Tetragonal Mn2MoO6 from first principles

The starting structure is that of Cr2WO6 (P42/mnm), with Cr replaced by Mn, and W replaced by Mo.

Method
VASP relaxed the atoms and the lattice in PBE+U, with PBE PAW potentials (O, Mn_pv, Mo_pv), a 520 eV cutoff, Gaussian smearing of 0.05 eV, U = 3.9 eV on Mn d, U = 4.38 eV on Mo d and 5×5×3 k-points along the computed cell's own vectors. r2SCAN was run once at that geometry, with no U, from the same starting spins. The spins are collinear and spin–orbit coupling is left out, so no moment has an orbital part. An atom's moment is the part within a sphere round it, so the atoms' moments needn't add up to the cell's. In a test, such moments on V to Ni lay typically 0.2 to 0.4 μB from measured ordered moments. In a test, a search of spin orders like the one below ended with antiparallel spins for three in four known antiferromagnets, and with parallel ones for seven in eight ferromagnets.

Computing times, on virtual CPUs of a shared server
Method | k-points | Work | Runs | Total CPU time
PBE+U (VASP) | 5×5×3 | 1 cell of 18 atoms, relaxed | 5 | 26 min
r2SCAN (VASP) | 5×5×3 | 1 cell of 18 atoms, fixed geometry | 1 | 14 min
A total includes any relaxation, mostly from another method's geometry, and further runs for band edges, spin states, other properties or references, whose cells and meshes can differ.

The PBE+U formation energy is against the pure elements, each relaxed by the same method but with no U on Mn or Mo. It includes the fitted corrections of Wang et al. (2021) that the Materials Project uses: −0.687 eV for each O, −1.668 eV for each Mn and −3.202 eV for each Mo. In a test on known compounds, such values lay typically 0.05 eV per atom from measured enthalpies, and over 0.18 in one case of ten. It doesn't show whether the crystal is stable against other compounds.

Results
Property | Method and value
Net spin moment of the 18-atom cell | PBE+U gives 16.00 μB, r2SCAN gives 16.00 μB
Formation energy | PBE+U gives −1.984 eV/atom
Volume | PBE+U gives 11.19 Å³ per atom

In PBE+U the state given has parallel spins, and a gap at the computed k-points. Its spins started with sizes of 5 μB on Mn and 1 μB on Mo. The crystal was first relaxed from a start with parallel spins, and two other patterns of signs were then tried at that geometry. The first state is the one given. The nearest other had antiparallel spins that cancel, and lay 20 meV per atom of Mn or Mo above it. An order that wasn't tried may lie lower. The relaxation kept the symmetry of the atoms and their starting spins. Any distortions of under 0.02 Å were then averaged out.

Structure
The crystal is tetragonal, P42/mnm (No. 136), with a = 4.769 Å, c = 8.861 Å. These and the sites are of the conventional cell, and the computed one has 18 atoms.

Element | Site | Position | Spin moment in PBE+U (μB) | Spin moment in r2SCAN (μB)
O | 4g | 0.2004, 0.7996, 0 | −0.05 | 0.00
O | 8j | 0.3153, 0.3153, 0.1626 | −0.05 | −0.01
Mn | 4e | 0, 0, 0.1652 | 3.89 | 3.72
Mo | 2b | 0, 0, 1/2 | 0.38 | 0.40